Computed properties of CsRbSr2Cl6 (Amm2)

This crystal was modelled from CsSrCl3 (P21; itself made from CsSrBr3 by substitution) by replacing 50% of the Cs by Rb in an ordered pattern.

Method
Quantum ESPRESSO relaxed the cell in PBE, with SPMS 1.0 norm-conserving PBE pseudopotentials, cutoffs of 40 Ry for the orbitals and 160 Ry for the density, and Gaussian smearing of 0.02 eV. That geometry also served for the hybrid HSE06 (VASP). A copy was also relaxed with the machine-learned potential PET-MAD-S 1.6.

Computing times, on virtual CPUs of a shared server
Method | k-points | One run
PBE (Quantum ESPRESSO) | 6×6×2 | 5.9 min on 2 CPUs
mBJ (VASP) | 6×6×2 | not given
HSE06 (VASP) | 3×3×1 | not given
PET-MAD-S 1.6 | n/a | under 1 s on 1 CPU
One run is the wall time to compute the 10-atom cell from scratch, at fixed geometry with those k-points, plus any analysis of its bands, orbitals and charges, which differs between methods.

Properties
Property | Method and value
Band gap (eV) | PBE gives 5.20, HSE06 gives 6.54
Formation energy (eV/atom) | PBE gives −2.348, PET-MAD-S 1.6 gives −2.637
Volume per atom (Å³) | PBE gives 34.52, PET-MAD-S 1.6 gives 33.43
Mean static permittivity | PBE gives 6.8
Bulk modulus (GPa) | PBE gives 17, PET-MAD-S 1.6 gives 19

In PBE the gap is direct.

Stability
At 0 K, PBE finds no imaginary vibration at the zone centre.

Structure
The crystal is orthorhombic (Amm2). Its primitive cell in extended XYZ format, in Å:
10
Lattice="-2.1846 0 -7.3149 -2.1818 0 7.3157 0 10.8061 0" pbc="T T T"
Cl -2.182 7.709 5.455
Cl -2.184 2.177 -5.42
Cl -2.182 3.304 5.455
Cl -2.184 8.835 -5.42
Cl -2.183 0.103 -1.081
Cl -2.183 5.506 0.92
Sr -2.183 8.249 0.016
Sr -2.183 2.764 0.016
Rb -2.182 0.103 3.769
Cs -2.184 5.506 -3.704

Cs has 8 Cl at 3.47 to 3.75 Å; Rb has 8 Cl at 3.29 to 3.62 Å; Sr has 6 Cl at 2.88 to 2.94 Å.